Relaxed structures: CsRbSnBr6

Films of CsRbSnBr6 with (110) faces were cut to different thicknesses. Each has the bulk's composition, and bare surfaces. The in-plane lattice was held at the bulk's, and all atoms relaxed.

The (110) surface of CsRbSnBr6 (F-43m), 3.9 Å film, relaxed in PBE (VASP):
9
Lattice="11.1256 0 0 0 7.867 0 0 0 16.756" pbc="T T F"
Br 5.597 2.046 6.495
Br 5.597 5.821 6.495
Cs 3.194 0 8.378
Rb 7.691 0 8.378
Br 2.933 3.934 8.378
Sn 5.602 3.934 8.378
Br 8.26 3.934 8.378
Br 5.597 2.046 10.261
Br 5.597 5.821 10.261

The (110) surface of CsRbSnBr6 (F-43m), 7.9 Å film, relaxed in PBE (VASP):
18
Lattice="11.1256 0 0 0 7.867 0 0 0 20.6888" pbc="T T F"
Br 5.665 1.99 6.659
Br 5.665 5.877 6.659
Br 2.934 3.934 8.368
Sn 5.599 3.934 8.422
Cs 2.963 0 8.455
Br 8.241 3.934 8.543
Rb 7.973 0 8.788
Br 11.075 1.826 10.275
Br 11.075 6.041 10.275
Br 5.513 2.107 10.414
Br 5.513 5.76 10.414
Rb 2.41 3.934 11.901
Br 2.678 0 12.146
Cs 8.526 3.934 12.234
Sn 0.036 0 12.266
Br 8.497 0 12.321
Br 0.103 1.943 14.03
Br 0.103 5.924 14.03

The (110) surface of CsRbSnBr6 (F-43m), 11.8 Å film, relaxed in PBE (VASP):
27
Lattice="11.1256 0 0 0 7.867 0 0 0 24.6217" pbc="T T F"
Br 5.625 1.996 6.57
Br 5.625 5.871 6.57
Sn 5.583 3.934 8.34
Br 2.925 3.934 8.399
Cs 2.971 0 8.498
Br 8.233 3.934 8.468
Rb 7.935 0 8.688
Br 5.538 2.088 10.314
Br 5.538 5.779 10.314
Br 0.015 1.865 10.421
Br 0.015 6.002 10.421
Sn 0.023 0 12.311
Br 2.675 0 12.311
Br 8.481 0 12.311
Rb 2.859 3.934 12.311
Cs 8.338 3.934 12.311
Br 0.015 1.865 14.2
Br 0.015 6.002 14.2
Br 5.538 2.088 14.308
Br 5.538 5.779 14.308
Rb 7.935 0 15.934
Cs 2.971 0 16.124
Br 2.925 3.934 16.222
Br 8.233 3.934 16.153
Sn 5.583 3.934 16.281
Br 5.625 1.996 18.052
Br 5.625 5.871 18.052

The (110) surface of CsRbSnBr6 (F-43m), 15.7 Å film, relaxed in PBE (VASP):
36
Lattice="11.1256 0 0 0 7.867 0 0 0 28.5546" pbc="T T F"
Br 5.631 1.996 6.591
Br 5.631 5.871 6.591
Br 2.924 3.934 8.403
Sn 5.583 3.934 8.362
Cs 2.969 0 8.477
Br 8.228 3.934 8.496
Rb 7.944 0 8.713
Br 11.122 1.858 10.342
Br 5.526 2.09 10.34
Br 5.526 5.777 10.34
Br 11.122 6.009 10.342
Sn 0.016 0 12.242
Rb 2.798 3.934 12.223
Br 2.67 0 12.257
Br 8.481 0 12.304
Cs 8.336 3.934 12.327
Br 0.03 1.886 14.107
Br 0.03 5.981 14.107
Br 5.593 2.047 14.448
Br 5.593 5.82 14.448
Cs 2.773 0 16.228
Rb 8.361 0 16.332
Br 2.919 3.934 16.25
Sn 5.579 3.934 16.312
Br 8.233 3.934 16.298
Br 11.089 1.844 18.215
Br 5.559 2.076 18.213
Br 5.559 5.791 18.213
Br 11.089 6.023 18.215
Rb 2.381 3.934 19.842
Br 2.666 0 20.058
Cs 8.532 3.934 20.078
Sn 0.02 0 20.193
Br 8.487 0 20.152
Br 0.068 1.937 21.963
Br 0.068 5.93 21.963
